Relaxed structures: ZrRhZnIn

One point defect at a time was put into ZrRhZnIn: Zn vacancy; Rh vacancy; Zn-on-In antisite. The perfect cell has 32 atoms. Its lattice was held, and the atoms relaxed.

ZrRhZnIn (F-43m), relaxed in PBEsol (GPAW):
{"group": "F-43m", "cell": {"a": 6.463}, "sites": [["In", "4b", 0, 0, 0.5], ["Rh", "4d", 0.25, 0.25, 0.75], ["Zn", "4c", 0.25, 0.25, 0.25], ["Zr", "4a", 0, 0, 0]]}

ZrRhZnIn (F-43m), relaxed in LDA (our DFT code):
{"group": "F-43m", "cell": {"a": 6.405}, "sites": [["In", "4b", 0, 0, 0.5], ["Rh", "4d", 0.25, 0.25, 0.75], ["Zn", "4c", 0.25, 0.25, 0.25], ["Zr", "4a", 0, 0, 0]]}

ZrRhZnIn (F-43m), relaxed in r2SCAN+SOC (our DFT code):
{"group": "F-43m", "cell": {"a": 6.507}, "sites": [["In", "4b", 0, 0, 0.5], ["Rh", "4d", 0.25, 0.25, 0.75], ["Zn", "4c", 0.25, 0.25, 0.25], ["Zr", "4a", 0, 0, 0]]}

A neutral Zn vacancy in ZrRhZnIn (F-43m), 32-atom cell, relaxed in r2SCAN (our DFT code):
{"group": "F-43m", "cell": {"a": 13.015}, "sites": [["In", "16e", 0.1238, 0.1238, 0.8762], ["In", "16e", 0.1255, 0.1255, 0.3745], ["Rh", "4c", 0.25, 0.25, 0.25], ["Rh", "4d", 0.25, 0.25, 0.75], ["Rh", "24f", 0, 0, 0.2507], ["Zn", "4b", 0, 0, 0.5], ["Zn", "24g", 0.0039, 0.25, 0.25], ["Zr", "16e", 0.1183, 0.1183, 0.1183], ["Zr", "16e", 0.1257, 0.1257, 0.6257]]}

A neutral Zn vacancy in ZrRhZnIn (F-43m), 32-atom cell, relaxed in PBEsol (GPAW):
{"group": "F-43m", "cell": {"a": 12.926}, "sites": [["In", "16e", 0.1235, 0.1235, 0.8765], ["In", "16e", 0.1255, 0.1255, 0.3745], ["Rh", "4c", 0.25, 0.25, 0.25], ["Rh", "4d", 0.25, 0.25, 0.75], ["Rh", "24f", 0, 0, 0.2511], ["Zn", "4b", 0, 0, 0.5], ["Zn", "24g", 0.0038, 0.25, 0.25], ["Zr", "16e", 0.1184, 0.1184, 0.1184], ["Zr", "16e", 0.1257, 0.1257, 0.6257]]}

A neutral Zn vacancy in ZrRhZnIn (F-43m), 32-atom cell, relaxed in LDA (our DFT code):
{"group": "F-43m", "cell": {"a": 12.81}, "sites": [["In", "16e", 0.1235, 0.1235, 0.8765], ["In", "16e", 0.1255, 0.1255, 0.3745], ["Rh", "4c", 0.25, 0.25, 0.25], ["Rh", "4d", 0.25, 0.25, 0.75], ["Rh", "24f", 0, 0, 0.251], ["Zn", "4b", 0, 0, 0.5], ["Zn", "24g", 0.0038, 0.25, 0.25], ["Zr", "16e", 0.1187, 0.1187, 0.1187], ["Zr", "16e", 0.1257, 0.1257, 0.6257]]}

A neutral Zn vacancy in ZrRhZnIn (F-43m), 32-atom cell, relaxed in r2SCAN+SOC (our DFT code):
{"group": "F-43m", "cell": {"a": 13.013}, "sites": [["In", "16e", 0.1239, 0.1239, 0.8761], ["In", "16e", 0.1255, 0.1255, 0.3745], ["Rh", "4c", 0.25, 0.25, 0.25], ["Rh", "4d", 0.25, 0.25, 0.75], ["Rh", "24f", 0, 0, 0.2508], ["Zn", "4b", 0, 0, 0.5], ["Zn", "24g", 0.004, 0.25, 0.25], ["Zr", "16e", 0.1182, 0.1182, 0.1182], ["Zr", "16e", 0.1257, 0.1257, 0.6257]]}

A neutral Rh vacancy in ZrRhZnIn (F-43m), 32-atom cell, relaxed in r2SCAN (our DFT code):
{"group": "F-43m", "cell": {"a": 13.015}, "sites": [["In", "16e", 0.125, 0.125, 0.375], ["In", "16e", 0.1278, 0.1278, 0.8722], ["Rh", "4c", 0.25, 0.25, 0.25], ["Rh", "24f", 0, 0, 0.2515], ["Zn", "4a", 0, 0, 0], ["Zn", "4b", 0, 0, 0.5], ["Zn", "24g", 0.0015, 0.25, 0.25], ["Zr", "16e", 0.1241, 0.1241, 0.1241], ["Zr", "16e", 0.1268, 0.1268, 0.6268]]}

A neutral Rh vacancy in ZrRhZnIn (F-43m), 32-atom cell, relaxed in PBEsol (GPAW):
{"group": "F-43m", "cell": {"a": 12.926}, "sites": [["In", "16e", 0.1248, 0.1248, 0.3752], ["In", "16e", 0.1284, 0.1284, 0.8716], ["Rh", "4c", 0.25, 0.25, 0.25], ["Rh", "24f", 0, 0, 0.2509], ["Zn", "4a", 0, 0, 0], ["Zn", "4b", 0, 0, 0.5], ["Zn", "24g", 0.0022, 0.25, 0.25], ["Zr", "16e", 0.124, 0.124, 0.124], ["Zr", "16e", 0.1271, 0.1271, 0.6271]]}

A neutral Rh vacancy in ZrRhZnIn (F-43m), 32-atom cell, relaxed in LDA (our DFT code):
{"group": "F-43m", "cell": {"a": 12.81}, "sites": [["In", "16e", 0.1248, 0.1248, 0.3752], ["In", "16e", 0.1284, 0.1284, 0.8716], ["Rh", "4c", 0.25, 0.25, 0.25], ["Rh", "24f", 0, 0, 0.2509], ["Zn", "4a", 0, 0, 0], ["Zn", "4b", 0, 0, 0.5], ["Zn", "24g", 0.0021, 0.25, 0.25], ["Zr", "16e", 0.124, 0.124, 0.124], ["Zr", "16e", 0.127, 0.127, 0.627]]}

A neutral Rh vacancy in ZrRhZnIn (F-43m), 32-atom cell, relaxed in r2SCAN+SOC (our DFT code):
{"group": "F-43m", "cell": {"a": 13.013}, "sites": [["In", "16e", 0.125, 0.125, 0.375], ["In", "16e", 0.1278, 0.1278, 0.8722], ["Rh", "4c", 0.25, 0.25, 0.25], ["Rh", "24f", 0, 0, 0.2515], ["Zn", "4a", 0, 0, 0], ["Zn", "4b", 0, 0, 0.5], ["Zn", "24g", 0.0015, 0.25, 0.25], ["Zr", "16e", 0.1241, 0.1241, 0.1241], ["Zr", "16e", 0.1268, 0.1268, 0.6268]]}

A neutral Zn-on-In antisite in ZrRhZnIn (F-43m), 32-atom cell, relaxed in r2SCAN (our DFT code):
{"group": "F-43m", "cell": {"a": 13.015}, "sites": [["In", "4c", 0.25, 0.25, 0.25], ["In", "24f", 0, 0, 0.2486], ["Rh", "16e", 0.1255, 0.1255, 0.1255], ["Rh", "16e", 0.1273, 0.1273, 0.6273], ["Zn", "4d", 0.25, 0.25, 0.75], ["Zn", "16e", 0.1249, 0.1249, 0.3751], ["Zn", "16e", 0.133, 0.133, 0.867], ["Zr", "4a", 0, 0, 0], ["Zr", "4b", 0, 0, 0.5], ["Zr", "24g", 0.0005, 0.25, 0.25]]}

A neutral Zn-on-In antisite in ZrRhZnIn (F-43m), 32-atom cell, relaxed in PBEsol (GPAW):
{"group": "F-43m", "cell": {"a": 12.926}, "sites": [["In", "4c", 0.25, 0.25, 0.25], ["In", "24f", 0, 0, 0.2487], ["Rh", "16e", 0.1254, 0.1254, 0.1254], ["Rh", "16e", 0.1273, 0.1273, 0.6273], ["Zn", "4d", 0.25, 0.25, 0.75], ["Zn", "16e", 0.1248, 0.1248, 0.3752], ["Zn", "16e", 0.1328, 0.1328, 0.8672], ["Zr", "4a", 0, 0, 0], ["Zr", "4b", 0, 0, 0.5], ["Zr", "24g", 0.0007, 0.25, 0.25]]}

A neutral Zn-on-In antisite in ZrRhZnIn (F-43m), 32-atom cell, relaxed in LDA (our DFT code):
{"group": "F-43m", "cell": {"a": 12.81}, "sites": [["In", "4c", 0.25, 0.25, 0.25], ["In", "24f", 0, 0, 0.2485], ["Rh", "16e", 0.1254, 0.1254, 0.1254], ["Rh", "16e", 0.1275, 0.1275, 0.6275], ["Zn", "4d", 0.25, 0.25, 0.75], ["Zn", "16e", 0.1247, 0.1247, 0.3753], ["Zn", "16e", 0.1336, 0.1336, 0.8664], ["Zr", "4a", 0, 0, 0], ["Zr", "4b", 0, 0, 0.5], ["Zr", "24g", 0.0009, 0.25, 0.25]]}

A neutral Zn-on-In antisite in ZrRhZnIn (F-43m), 32-atom cell, relaxed in r2SCAN+SOC (our DFT code):
{"group": "F-43m", "cell": {"a": 13.013}, "sites": [["In", "4c", 0.25, 0.25, 0.25], ["In", "24f", 0, 0, 0.2486], ["Rh", "16e", 0.1255, 0.1255, 0.1255], ["Rh", "16e", 0.1273, 0.1273, 0.6273], ["Zn", "4d", 0.25, 0.25, 0.75], ["Zn", "16e", 0.1249, 0.1249, 0.3751], ["Zn", "16e", 0.133, 0.133, 0.867], ["Zr", "4a", 0, 0, 0], ["Zr", "4b", 0, 0, 0.5], ["Zr", "24g", 0.0006, 0.25, 0.25]]}
